Relaxed structures: YPb2TaO6

One point defect at a time was put into YPb2TaO6: Pb vacancy; Pb interstitial. The perfect cell has 30 atoms. Its lattice was held, and the atoms relaxed.

A neutral Pb vacancy in YPb2TaO6 (Amm2), 30-atom cell, relaxed in PBE:
29
Lattice="0 0 -6.4223 -8.1379 0 0 0 9.3005 3.2111" pbc="T T T"
O -4.04 1.527 -4.9
O -0.073 4.599 -4.392
O -4.049 4.741 -4.395
O -0.034 1.814 -4.266
Ta -3.992 0 -3.865
Pb -1.933 3.395 -3.576
Pb -6.447 3.235 -3.396
Ta -4.155 6.176 -3.175
O -5.76 0 -3.131
Y -0.176 0 -3.053
Y -0.009 6.383 -3.037
O -2.377 0 -2.936
O -2.232 6.057 -2.729
O -5.973 5.961 -2.578
O -4.04 7.774 -1.689
O -7.5 1.385 -1.278
O -4.412 1.697 -1.198
O -4.049 4.559 -1.183
O -0.073 4.701 -1.181
O -0.034 7.486 -1.055
Pb -5.84 0 -0.962
Pb -1.933 5.905 -0.365
Pb -6.447 6.066 -0.185
Ta -4.155 3.125 0.036
Y -0.009 2.917 0.174
O -2.232 3.243 0.482
O -5.973 3.34 0.634
O -7.5 7.916 1.933
O -4.412 7.604 2.013

A neutral Pb interstitial in YPb2TaO6 (Amm2), 30-atom cell, relaxed in PBE:
{"group": "Amm2", "cell": {"a": 8.138, "b": 18.601, "c": 6.422}, "sites": [["O", "4c", 0.258, 0, 0.3903], ["O", "4d", 0, 0.0812, 0.7526], ["O", "4d", 0, 0.1078, 0.303], ["O", "4d", 0, 0.2283, 0.6862], ["O", "4e", 0.5, 0.0768, 0.5947], ["O", "4e", 0.5, 0.0895, 0.1812], ["O", "4e", 0.5, 0.2437, 0.2731], ["O", "8f", 0.278, 0.1668, 0.9506], ["Pb", "2b", 0.5, 0, 0.8649], ["Pb", "4c", 0.1745, 0, 0.0361], ["Pb", "8f", 0.2177, 0.1554, 0.5537], ["Ta", "2b", 0.5, 0, 0.3925], ["Ta", "4e", 0.5, 0.1812, 0.0471], ["Y", "2a", 0, 0, 0.4954], ["Y", "4d", 0, 0.1723, 0.0111]]}
